Relaxed structures: TiAl

Hydrostatic pressure was applied to TiAl. The atoms and the lattice relaxed at each pressure.

TiAl (P4/mmm), at 2 GPa, relaxed in PBEsol (VASP):
{"group": "P4/mmm", "cell": {"a": 2.78, "c": 4.017}, "sites": [["Al", "1a", 0, 0, 0], ["Ti", "1d", 0.5, 0.5, 0.5]]}

TiAl (P4/mmm), at 2 GPa, relaxed in LDA (Quantum ESPRESSO):
{"group": "P4/mmm", "cell": {"a": 2.75, "c": 3.983}, "sites": [["Al", "1a", 0, 0, 0], ["Ti", "1d", 0.5, 0.5, 0.5]]}

TiAl (P4/mmm), at 4 GPa, relaxed in PBEsol (VASP):
{"group": "P4/mmm", "cell": {"a": 2.766, "c": 3.996}, "sites": [["Al", "1a", 0, 0, 0], ["Ti", "1d", 0.5, 0.5, 0.5]]}

TiAl (P4/mmm), at 4 GPa, relaxed in LDA (Quantum ESPRESSO):
{"group": "P4/mmm", "cell": {"a": 2.737, "c": 3.964}, "sites": [["Al", "1a", 0, 0, 0], ["Ti", "1d", 0.5, 0.5, 0.5]]}

TiAl (P4/mmm), at 6 GPa, relaxed in PBEsol (VASP):
{"group": "P4/mmm", "cell": {"a": 2.753, "c": 3.977}, "sites": [["Al", "1a", 0, 0, 0], ["Ti", "1d", 0.5, 0.5, 0.5]]}

TiAl (P4/mmm), at 6 GPa, relaxed in LDA (Quantum ESPRESSO):
{"group": "P4/mmm", "cell": {"a": 2.725, "c": 3.946}, "sites": [["Al", "1a", 0, 0, 0], ["Ti", "1d", 0.5, 0.5, 0.5]]}

TiAl (P4/mmm), at 8 GPa, relaxed in PBEsol (VASP):
{"group": "P4/mmm", "cell": {"a": 2.74, "c": 3.959}, "sites": [["Al", "1a", 0, 0, 0], ["Ti", "1d", 0.5, 0.5, 0.5]]}

TiAl (P4/mmm), at 8 GPa, relaxed in LDA (Quantum ESPRESSO):
{"group": "P4/mmm", "cell": {"a": 2.713, "c": 3.93}, "sites": [["Al", "1a", 0, 0, 0], ["Ti", "1d", 0.5, 0.5, 0.5]]}
